Ni3GeSe2 (P63/mmc)

This crystal was built from Ni3GeTe2 (P63/mmc) by replacing Te by Se.

VASP relaxed the cell in r2SCAN+D3(BJ), with PBE PAW potentials (Ni, Ge_d, Se), a 500 eV cutoff, Gaussian smearing of 0.1 eV. A copy was also relaxed with rev-vdW-DF2 (VASP) and BEEF-vdW (VASP).

Computing times, on virtual CPUs of a shared Intel Xeon server
Method | k-points | One run
r2SCAN+D3(BJ) (VASP) | 10×10×2 | not given
r2SCAN+D3(BJ) (GPAW) | 10×10×2 | 21 min on 8 CPUs
rev-vdW-DF2 (VASP) | 10×10×2 | not given
BEEF-vdW (VASP) | 10×10×2 | not given
PBEsol+DMFT (w2dynamics) | 10×10×2 | not given
One run is the wall time to compute the 12-atom cell from scratch, at fixed geometry with those k-points, plus any analysis of its bands, orbitals and charges, which differs between methods. DMFT's k-points and times are for primitive cells, which can have fewer atoms, and one run covers its bands and all the iterations of its loop.

The properties listed below are for a state with no moment on Ni. BEEF-vdW is a GGA with nonlocal correlation for dispersion forces, fitted with surface chemistry in mind. The density of states is a broadened average over interpolated bands, and can be 20% or more from the value at the Fermi level itself.

The crystal is hexagonal (P63/mmc). Its primitive cell in extended XYZ format, in Å:
12
Lattice="3.8401 0 0 -1.92 3.3256 0 0 0 14.8867" pbc="T T T"
Ni 0 2.217 3.722
Ni 1.92 1.109 11.165
Ni 0 0 2.336
Ni 0 0 12.551
Ni 0 0 9.779
Ni 0 0 5.107
Ge 0 2.217 11.165
Ge 1.92 1.109 3.722
Se 0 2.217 1.341
Se 1.92 1.109 13.546
Se 1.92 1.109 8.784
Se 0 2.217 6.102

Property | r2SCAN+D3(BJ) | rev-vdW-DF2 | BEEF-vdW
Formation energy (eV/atom) | −0.242 | −0.233 | −0.204
Volume per atom (Å³) | 15.84 | 16.10 | 17.18
Density of states within 0.4 eV of E_F (states/eV per atom) | 0.66 | 0.72 | 0.76

It has no band gap in r2SCAN+D3(BJ), and the states at the Fermi level are mainly Ni d. Dynamical mean-field theory (PBEsol+DMFT in w2dynamics; U = 8.5 eV and J = 0.93 eV on Ni d; a static U of 3 eV on Se p) describes the paramagnet at 600 K. Such results depend on U and J, and some true Mott insulators stay metals. The paramagnet is a Fermi liquid. It has a mass enhancement of 1.4 and no large unscreened d moment.